Relaxed structures: EuF2

In EuF2, a fraction x of the F atoms was replaced by Cl. Every composition used one cell of 12 atoms with 8 of these sites, and the atoms and the lattice relaxed.

EuCl2 (Fm-3m), spin-polarized, relaxed in PBEsol (VASP):
{"group": "Fm-3m", "cell": {"a": 6.822}, "sites": [["Cl", "8c", 0.25, 0.25, 0.25], ["Eu", "4a", 0, 0, 0]]}
